Crystal record: PtGe6S2Se5 (C2/m)

PtGe6S2Se5 was derived from SnGe6S2Se5 (C2/m; itself made from GeSe by substitution) by replacing Sn by Pt.

Structure relaxed by PBEsol in the program GPAW.

Computing times, on virtual CPUs of a shared Intel Xeon server
Method | k-points | One run
PBEsol (GPAW) | 9×9×3 | 4 min on 8 CPUs
r2SCAN (VASP) | 9×9×3 | not given
One run is the wall time to compute the 14-atom cell from scratch, at fixed geometry with those k-points, plus any analysis of its bands, orbitals and charges, which differs between methods.

A machine-learned potential finds that this structure, once disturbed, distorts and gains at least 6 meV per atom. The formation energy's elemental references include the S8 molecule.

The crystal is monoclinic (C2/m). Its primitive cell in POSCAR format:
PtGe6S2Se5
1.0
6.4782 -1.908 -0.221
6.4782 1.908 -0.221
-1.5854 0 11.7614
S Ge Se Pt
2 6 5 1
Direct
0.7081 0.7081 0.3414
0.2919 0.2919 0.6586
0.9196 0.9196 0.7231
0.0804 0.0804 0.2769
0.6441 0.6441 0.5751
0.2199 0.2199 0.8461
0.7801 0.7801 0.1539
0.3559 0.3559 0.4249
0.8798 0.8798 0.9422
0.4123 0.4123 0.2268
0 0 0.5
0.5877 0.5877 0.7732
0.1202 0.1202 0.0578
0.5 0.5 0

Pt has 6 Se at 2.49 to 3.09 Å.

Method | Formation energy (eV/atom) | Volume per atom (Å³)
PBEsol | −0.216 | 20.67

It has no band gap in PBEsol. The machine-learned potential PET-MAD-S 1.6 has no result, as it relaxes the crystal to another structure.